Relaxed structures: NaCoO2

In NaCoO2, every Na atom was replaced by Li, K or Rb. Each began in the structure of NaCoO2, and the atoms and the lattice relaxed within its symmetry.

NaCoO2 (P63/mmc), relaxed in LDA+U (GPAW):
{"group": "P6_3/mmc", "cell": {"a": 2.844, "c": 10.299}, "sites": [["Co", "2a", 0, 0, 0], ["Na", "2c", "1/3", "2/3", 0.25], ["O", "4f", "1/3", "2/3", 0.5949]]}

NaCoO2 (P63/mmc), relaxed in mBEEF (VASP):
{"group": "P6_3/mmc", "cell": {"a": 2.873, "c": 10.421}, "sites": [["Co", "2a", 0, 0, 0], ["Na", "2c", "1/3", "2/3", 0.25], ["O", "4f", "1/3", "2/3", 0.5951]]}

NaCoO2 (P63/mmc), relaxed in AM05 (SIESTA):
{"group": "P6_3/mmc", "cell": {"a": 2.895, "c": 10.329}, "sites": [["Co", "2a", 0, 0, 0], ["Na", "2c", "1/3", "2/3", 0.25], ["O", "4f", "1/3", "2/3", 0.5933]]}

LiCoO2 (P63/mmc), unstable to distortion according to a learned potential, relaxed in PBEsol (VASP):
{"group": "P6_3/mmc", "cell": {"a": 2.809, "c": 9.498}, "sites": [["Co", "2a", 0, 0, 0], ["Li", "2c", "1/3", "2/3", 0.25], ["O", "4f", "1/3", "2/3", 0.6055]]}

LiCoO2 (P63/mmc), unstable to distortion according to a learned potential, relaxed in r2SCAN (VASP):
{"group": "P6_3/mmc", "cell": {"a": 2.803, "c": 9.599}, "sites": [["Co", "2a", 0, 0, 0], ["Li", "2c", "1/3", "2/3", 0.25], ["O", "4f", "1/3", "2/3", 0.6067]]}

LiCoO2 (P63/mmc), unstable to distortion according to a learned potential, relaxed in mBEEF (VASP):
{"group": "P6_3/mmc", "cell": {"a": 2.792, "c": 9.563}, "sites": [["Co", "2a", 0, 0, 0], ["Li", "2c", "1/3", "2/3", 0.25], ["O", "4f", "1/3", "2/3", 0.6072]]}

LiCoO2 (P63/mmc), unstable to distortion according to a learned potential, relaxed in AM05 (SIESTA):
{"group": "P6_3/mmc", "cell": {"a": 2.812, "c": 9.51}, "sites": [["Co", "2a", 0, 0, 0], ["Li", "2c", "1/3", "2/3", 0.25], ["O", "4f", "1/3", "2/3", 0.6057]]}

KCoO2 (P63/mmc), relaxed in r2SCAN (VASP):
{"group": "P6_3/mmc", "cell": {"a": 2.961, "c": 11.605}, "sites": [["Co", "2a", 0, 0, 0], ["K", "2c", "1/3", "2/3", 0.25], ["O", "4f", "1/3", "2/3", 0.5819]]}

KCoO2 (P63/mmc), relaxed in mBEEF (VASP):
{"group": "P6_3/mmc", "cell": {"a": 2.973, "c": 11.745}, "sites": [["Co", "2a", 0, 0, 0], ["K", "2c", "1/3", "2/3", 0.25], ["O", "4f", "1/3", "2/3", 0.5814]]}

KCoO2 (P63/mmc), relaxed in AM05 (SIESTA):
{"group": "P6_3/mmc", "cell": {"a": 2.975, "c": 11.361}, "sites": [["Co", "2a", 0, 0, 0], ["K", "2c", "1/3", "2/3", 0.25], ["O", "4f", "1/3", "2/3", 0.5812]]}

RbCoO2 (P63/mmc), relaxed in LDA+U (GPAW):
{"group": "P6_3/mmc", "cell": {"a": 2.981, "c": 11.837}, "sites": [["Co", "2a", 0, 0, 0], ["O", "4f", "1/3", "2/3", 0.5773], ["Rb", "2c", "1/3", "2/3", 0.25]]}

RbCoO2 (P63/mmc), relaxed in r2SCAN (VASP):
{"group": "P6_3/mmc", "cell": {"a": 3.029, "c": 12.082}, "sites": [["Co", "2a", 0, 0, 0], ["O", "4f", "1/3", "2/3", 0.5767], ["Rb", "2c", "1/3", "2/3", 0.25]]}

RbCoO2 (P63/mmc), relaxed in mBEEF (VASP):
{"group": "P6_3/mmc", "cell": {"a": 3.042, "c": 12.215}, "sites": [["Co", "2a", 0, 0, 0], ["O", "4f", "1/3", "2/3", 0.5767], ["Rb", "2c", "1/3", "2/3", 0.25]]}

RbCoO2 (P63/mmc), relaxed in AM05 (SIESTA):
{"group": "P6_3/mmc", "cell": {"a": 3.039, "c": 11.791}, "sites": [["Co", "2a", 0, 0, 0], ["O", "4f", "1/3", "2/3", 0.5759], ["Rb", "2c", "1/3", "2/3", 0.25]]}
